Computed properties of Pu2TaRh9 (P-3m1)

This crystal was derived from PuRh3 (Pm-3m) by replacing 33.3% of the Pu by Ta in an ordered pattern.

We optimised the atoms and lattice with plane-wave PBEsol in VASP, keeping the symmetry. We then ran the hybrid HSE06 (our DFT code) on the result.

Computing times, on virtual CPUs of a shared AMD EPYC server
Method | k-points | One run
PBEsol (VASP) | 6×6×5 | not given
MS-PBEl (VASP) | 6×6×5 | not given
r2SCAN (our DFT code) | 6×6×5 | 64 s on 1 CPU
HSE06 (our DFT code) | 6×6×5 | 7.4 min on 8 CPUs
One run is the wall time to compute the 12-atom cell from scratch, at fixed geometry with those k-points, plus any analysis of its bands, orbitals and charges, which differs between methods.

Spin-orbit coupling is strong in a 5f shell, and a method leaves it out unless its name or settings say otherwise. Spin-orbit coupling splits 5f bands by about 1 eV, so the gaps, masses and densities of states of a method without it are rough. Energies that count from Pu use its fcc form with parallel spins, and not the stable α phase. PBEsol: Without a Hubbard U, the 5f levels lie too near the Fermi level, and PBEsol's volumes for magnetic 5f compounds are typically 4 to 5% below the measured ones. HSE06: A partly filled 5f shell can settle in one of several states, which need not be the lowest, nor the same in every cell. HSE06 tends to make a metal's bands too wide and its moments too large, so a GGA is often nearer to measurement. The density of states is a broadened average over interpolated bands, and can be 20% or more from the value at the Fermi level itself. A review of the runs doubts the formation energy, volume per atom and density of states from PBEsol (VASP), MS-PBEl (VASP), r2SCAN (our DFT code) and HSE06 (our DFT code), as a missing or small moment may come from starting with too little spin, or none.

data_Pu2TaRh9
_symmetry_space_group_name_H-M 'P-3m1'
_symmetry_Int_Tables_number 164
_cell_length_a 5.513
_cell_length_b 5.513
_cell_length_c 6.784
_cell_angle_alpha 90
_cell_angle_beta 90
_cell_angle_gamma 120
loop_
_atom_site_label
_atom_site_fract_x
_atom_site_fract_y
_atom_site_fract_z
Rh1 0.1663 0.3327 0.3312
Rh2 0 0.5 0
Ta1 0 0 0
Pu1 0.6667 0.3333 0.3273

Property | Method and value
Formation energy (eV/atom) | PBEsol gives −0.344
Volume per atom (Å³) | PBEsol gives 14.88
Density of states within 0.4 eV of E_F (states/eV per atom) | PBEsol gives 2.62, HSE06 gives 1.13

It has no band gap in PBEsol, and the states at the Fermi level are mainly Pu f and Rh d. It has none in HSE06 either. r2SCAN in our DFT code disagrees on the formation energy, giving −0.185 eV/atom.

At 0 K, PBEsol in our DFT code finds no imaginary vibration at the zone centre. Its PBEsol energy of mixing from PuRh3 and TaRh3 in the Pm-3m structure is +15 meV/atom.